Relaxed structures: NbMoN2

Shear strain was applied to NbMoN2 between [1-100] and [0001]. The strain is the decrease of the right angle between them, in hundredths of a radian. Only the atoms relaxed in the strained cells.

NbMoN2 (P3m1), relaxed in r2SCAN (VASP):
{"group": "P3m1", "cell": {"a": 2.892, "c": 11.514}, "sites": [["Mo", "1a", 0, 0, 0.5002], ["Mo", "1a", 0, 0, 0.7471], ["N", "1b", "1/3", "2/3", 0.6303], ["N", "1b", "1/3", "2/3", 0.8645], ["N", "1c", "2/3", "1/3", 0.1291], ["N", "1c", "2/3", "1/3", 0.3774], ["Nb", "1a", 0, 0, 0.2523], ["Nb", "1a", 0, 0, 0.9991]]}

NbMoN2 (P3m1), +0.75% shear strain between [1-100] and [0001], relaxed in r2SCAN (VASP):
{"group": "Cm", "cell": {"a": 5.008, "b": 2.891, "c": 11.52, "beta": 90.43}, "sites": [["Mo", "2a", 0.0007, 0, 0.5002], ["Mo", "2a", 0.4999, 0.5, 0.7471], ["N", "2a", 0.1665, 0.5, 0.6304], ["N", "2a", 0.1667, 0.5, 0.8645], ["N", "2a", 0.3331, 0, 0.1291], ["N", "2a", 0.3334, 0, 0.3774], ["Nb", "2a", 0.4997, 0.5, 0.9991], ["Nb", "2a", 0.5, 0.5, 0.2523]]}

NbMoN2 (P3m1), +0.75% shear strain between [1-100] and [0001], relaxed in PBE (VASP):
{"group": "Cm", "cell": {"a": 5.025, "b": 2.901, "c": 11.521, "beta": 90.43}, "sites": [["Mo", "2a", 0.0007, 0, 0.5005], ["Mo", "2a", 0.4999, 0.5, 0.7471], ["N", "2a", 0.1665, 0.5, 0.8652], ["N", "2a", 0.1666, 0.5, 0.6297], ["N", "2a", 0.3332, 0, 0.1288], ["N", "2a", 0.3335, 0, 0.3774], ["Nb", "2a", 0, 0, 0.2523], ["Nb", "2a", 0.4996, 0.5, 0.9989]]}

NbMoN2 (P3m1), +1.5% shear strain between [1-100] and [0001], relaxed in r2SCAN (VASP):
{"group": "Cm", "cell": {"a": 5.008, "b": 2.891, "c": 11.52, "beta": 90.86}, "sites": [["Mo", "2a", 0.0014, 0, 0.5002], ["Mo", "2a", 0.4999, 0.5, 0.7471], ["N", "2a", 0.1662, 0.5, 0.6304], ["N", "2a", 0.1666, 0.5, 0.8645], ["N", "2a", 0.333, 0, 0.1291], ["N", "2a", 0.3336, 0, 0.3774], ["Nb", "2a", 0, 0, 0.2523], ["Nb", "2a", 0.4993, 0.5, 0.9991]]}

NbMoN2 (P3m1), +1.5% shear strain between [1-100] and [0001], relaxed in PBE (VASP):
{"group": "Cm", "cell": {"a": 5.025, "b": 2.901, "c": 11.521, "beta": 90.86}, "sites": [["Mo", "2a", 0.0014, 0, 0.5005], ["Mo", "2a", 0.4998, 0.5, 0.7471], ["N", "2a", 0.1663, 0.5, 0.8652], ["N", "2a", 0.1664, 0.5, 0.6297], ["N", "2a", 0.333, 0, 0.1288], ["N", "2a", 0.3337, 0, 0.3774], ["Nb", "2a", 0, 0, 0.2523], ["Nb", "2a", 0.4993, 0.5, 0.9989]]}

NbMoN2 (P3m1), +2.25% shear strain between [1-100] and [0001], relaxed in r2SCAN (VASP):
{"group": "Cm", "cell": {"a": 5.008, "b": 2.891, "c": 11.521, "beta": 91.29}, "sites": [["Mo", "2a", 0.0023, 0, 0.5001], ["Mo", "2a", 0.4997, 0.5, 0.7471], ["N", "2a", 0.1658, 0.5, 0.6304], ["N", "2a", 0.1665, 0.5, 0.8645], ["N", "2a", 0.3329, 0, 0.1291], ["N", "2a", 0.3339, 0, 0.3774], ["Nb", "2a", 0.0001, 0, 0.2523], ["Nb", "2a", 0.499, 0.5, 0.9991]]}

NbMoN2 (P3m1), +2.25% shear strain between [1-100] and [0001], relaxed in PBE (VASP):
{"group": "Cm", "cell": {"a": 5.025, "b": 2.901, "c": 11.521, "beta": 91.29}, "sites": [["Mo", "2a", 0.0022, 0, 0.5005], ["Mo", "2a", 0.4997, 0.5, 0.7471], ["N", "2a", 0.166, 0.5, 0.8652], ["N", "2a", 0.1662, 0.5, 0.6298], ["N", "2a", 0.333, 0, 0.1288], ["N", "2a", 0.3339, 0, 0.3774], ["Nb", "2a", 0.0001, 0, 0.2523], ["Nb", "2a", 0.4989, 0.5, 0.9989]]}
